Relaxed structures: Ta5V

Biaxial strain was applied to Ta5V in the (010) plane. Positive strain is tensile. Indices refer to the conventional cell of the ordered crystal (Cmmm). On the cubic axes of the simpler crystal in which V and Ta aren't told apart, (010) is of the type {110}. The atoms and the rest of the lattice relaxed, so that the only stress is the imposed one.

Ta5V (Cmmm), relaxed in HSE06:
{"group": "Cmmm", "cell": {"a": 4.622, "b": 13.815, "c": 3.267}, "sites": [["Ta", "2a", 0, 0, 0], ["Ta", "4i", 0, 0.3449, 0], ["Ta", "4j", 0, 0.1693, 0.5], ["V", "2c", 0, 0.5, 0.5]]}

Ta5V (Cmmm), relaxed in HISS:
{"group": "Cmmm", "cell": {"a": 4.642, "b": 13.863, "c": 3.245}, "sites": [["Ta", "2a", 0, 0, 0], ["Ta", "4i", 0, 0.347, 0], ["Ta", "4j", 0, 0.1709, 0.5], ["V", "2c", 0, 0.5, 0.5]]}

Ta5V (Cmmm), +0.75% biaxial strain in the (010) plane, relaxed in r2SCAN:
{"group": "Cmmm", "cell": {"a": 4.659, "b": 13.681, "c": 3.283}, "sites": [["Ta", "2a", 0, 0, 0], ["Ta", "4i", 0, 0.3411, 0], ["Ta", "4j", 0, 0.1674, 0.5], ["V", "2c", 0, 0.5, 0.5]]}

Ta5V (Cmmm), +0.75% biaxial strain in the (010) plane, relaxed in PBEsol:
{"group": "Cmmm", "cell": {"a": 4.621, "b": 13.572, "c": 3.264}, "sites": [["Ta", "2a", 0, 0, 0], ["Ta", "4i", 0, 0.3403, 0], ["Ta", "4j", 0, 0.1669, 0.5], ["V", "2c", 0, 0.5, 0.5]]}

Ta5V (Cmmm), +0.75% biaxial strain in the (010) plane, relaxed in HSE06:
{"group": "Cmmm", "cell": {"a": 4.657, "b": 13.68, "c": 3.292}, "sites": [["Ta", "2a", 0, 0, 0], ["Ta", "4i", 0, 0.3449, 0], ["Ta", "4j", 0, 0.169, 0.5], ["V", "2c", 0, 0.5, 0.5]]}

Ta5V (Cmmm), +0.75% biaxial strain in the (010) plane, relaxed in HISS:
{"group": "Cmmm", "cell": {"a": 4.678, "b": 13.76, "c": 3.27}, "sites": [["Ta", "2a", 0, 0, 0], ["Ta", "4i", 0, 0.3471, 0], ["Ta", "4j", 0, 0.1708, 0.5], ["V", "2c", 0, 0.5, 0.5]]}

Ta5V (Cmmm), +1.5% biaxial strain in the (010) plane, relaxed in r2SCAN:
{"group": "Cmmm", "cell": {"a": 4.693, "b": 13.554, "c": 3.307}, "sites": [["Ta", "2a", 0, 0, 0], ["Ta", "4i", 0, 0.3412, 0], ["Ta", "4j", 0, 0.1673, 0.5], ["V", "2c", 0, 0.5, 0.5]]}

Ta5V (Cmmm), +1.5% biaxial strain in the (010) plane, relaxed in PBEsol:
{"group": "Cmmm", "cell": {"a": 4.655, "b": 13.449, "c": 3.288}, "sites": [["Ta", "2a", 0, 0, 0], ["Ta", "4i", 0, 0.3404, 0], ["Ta", "4j", 0, 0.1669, 0.5], ["V", "2c", 0, 0.5, 0.5]]}

Ta5V (Cmmm), +1.5% biaxial strain in the (010) plane, relaxed in HSE06:
{"group": "Cmmm", "cell": {"a": 4.691, "b": 13.555, "c": 3.316}, "sites": [["Ta", "2a", 0, 0, 0], ["Ta", "4i", 0, 0.3449, 0], ["Ta", "4j", 0, 0.1687, 0.5], ["V", "2c", 0, 0.5, 0.5]]}

Ta5V (Cmmm), +1.5% biaxial strain in the (010) plane, relaxed in HISS:
{"group": "Cmmm", "cell": {"a": 4.713, "b": 13.611, "c": 3.294}, "sites": [["Ta", "2a", 0, 0, 0], ["Ta", "4i", 0, 0.3472, 0], ["Ta", "4j", 0, 0.1706, 0.5], ["V", "2c", 0, 0.5, 0.5]]}

Ta5V (Cmmm), +2.25% biaxial strain in the (010) plane, relaxed in r2SCAN:
{"group": "Cmmm", "cell": {"a": 4.728, "b": 13.43, "c": 3.332}, "sites": [["Ta", "2a", 0, 0, 0], ["Ta", "4i", 0, 0.3412, 0], ["Ta", "4j", 0, 0.1673, 0.5], ["V", "2c", 0, 0.5, 0.5]]}

Ta5V (Cmmm), +2.25% biaxial strain in the (010) plane, relaxed in PBEsol:
{"group": "Cmmm", "cell": {"a": 4.69, "b": 13.33, "c": 3.312}, "sites": [["Ta", "2a", 0, 0, 0], ["Ta", "4i", 0, 0.3405, 0], ["Ta", "4j", 0, 0.167, 0.5], ["V", "2c", 0, 0.5, 0.5]]}

Ta5V (Cmmm), +2.25% biaxial strain in the (010) plane, relaxed in HSE06:
{"group": "Cmmm", "cell": {"a": 4.726, "b": 13.45, "c": 3.341}, "sites": [["Ta", "2a", 0, 0, 0], ["Ta", "4i", 0, 0.3452, 0], ["Ta", "4j", 0, 0.1687, 0.5], ["V", "2c", 0, 0.5, 0.5]]}

Ta5V (Cmmm), +2.25% biaxial strain in the (010) plane, relaxed in HISS:
{"group": "Cmmm", "cell": {"a": 4.747, "b": 13.474, "c": 3.319}, "sites": [["Ta", "2a", 0, 0, 0], ["Ta", "4i", 0, 0.3472, 0], ["Ta", "4j", 0, 0.1703, 0.5], ["V", "2c", 0, 0.5, 0.5]]}

Ta5V (Cmmm), +2.25% biaxial strain in the (010) plane, other dimensions held, relaxed in r2SCAN:
{"group": "Cmmm", "cell": {"a": 4.728, "b": 13.798, "c": 3.332}, "sites": [["Ta", "2a", 0, 0, 0], ["Ta", "4i", 0, 0.3413, 0], ["Ta", "4j", 0, 0.1674, 0.5], ["V", "2c", 0, 0.5, 0.5]]}

Ta5V (Cmmm), +2.25% biaxial strain in the (010) plane, other dimensions held, relaxed in PBEsol:
{"group": "Cmmm", "cell": {"a": 4.69, "b": 13.69, "c": 3.312}, "sites": [["Ta", "2a", 0, 0, 0], ["Ta", "4i", 0, 0.3403, 0], ["Ta", "4j", 0, 0.1669, 0.5], ["V", "2c", 0, 0.5, 0.5]]}

Ta5V (Cmmm), +2.25% biaxial strain in the (010) plane, other dimensions held, relaxed in HSE06:
{"group": "Cmmm", "cell": {"a": 4.726, "b": 13.815, "c": 3.341}, "sites": [["Ta", "2a", 0, 0, 0], ["Ta", "4i", 0, 0.3453, 0], ["Ta", "4j", 0, 0.169, 0.5], ["V", "2c", 0, 0.5, 0.5]]}

Ta5V (Cmmm), +2.25% biaxial strain in the (010) plane, other dimensions held, relaxed in HISS:
{"group": "Cmmm", "cell": {"a": 4.747, "b": 13.86, "c": 3.319}, "sites": [["Ta", "2a", 0, 0, 0], ["Ta", "4i", 0, 0.3476, 0], ["Ta", "4j", 0, 0.1705, 0.5], ["V", "2c", 0, 0.5, 0.5]]}
